Monoclinic Fe4Si3Ge5 from first principles

This crystal was derived from FeGe2 (I4/mcm) by relaxing it anew from a structure of space group P42/mnm, then replacing 37.5% of the Ge by Si in an ordered pattern.

Structure relaxed by r2SCAN in a DFT program. Relaxed separately: the hybrid HSE06 and PBEsol.

Computing times, on virtual CPUs of a shared AMD EPYC server
Method | k-points | One run
r2SCAN | 5×5×5 | 91 s on 1 CPU
PBEsol | 5×5×5 | 74 s on 1 CPU
HSE06 | 3×3×3 | 2.3 min on 1 CPU
One run is the wall time to compute the 12-atom cell from scratch, at fixed geometry with those k-points, plus any analysis of its bands, orbitals and charges, which differs between methods. Semilocal runs correct the energies, forces and stresses of HSE06 for a coarse k-mesh, and a single run's time leaves them out.

The properties listed below are for a state with no moment on Fe. The HSE06 k-mesh is coarse, which can put its gap about 0.05 eV off.

Property | Method and value
Band gap (eV) | r2SCAN gives 0.37, HSE06 gives 0.76, PBEsol gives 0.05
Formation energy (eV/atom) | r2SCAN gives 0.137, HSE06 gives 0.294, PBEsol gives −0.147
Volume per atom (Å³) | r2SCAN gives 15.70, HSE06 gives 15.40, PBEsol gives 15.52
Bulk modulus (GPa) | r2SCAN gives 135, PBEsol gives 138

In r2SCAN the gap is indirect; the valence edge is mainly Si p and Ge p; the conduction edge is mainly Fe d.

At 0 K, PBEsol finds no imaginary vibration at the zone centre. In r2SCAN it is unstable against its elements.

{"space_group": "C2 (No. 5)", "abc_angstrom": [9.901, 8.124, 5.755], "angles": [90, 125.5, 90], "sites": [["Fe", "4c", 0.4937, 0.497, 0.2405], ["Fe", "2a", 0, 0.5052, 0], ["Fe", "2b", 0, 0.4991, 0.5], ["Ge", "4c", 0.2774, 0.0003, 0.5273], ["Si", "4c", 0.2836, 0.0005, 0.034], ["Si", "2a", 0, 0.782, 0], ["Ge", "2b", 0, 0.7784, 0.5], ["Ge", "2a", 0, 0.2211, 0], ["Ge", "2b", 0, 0.2185, 0.5]]}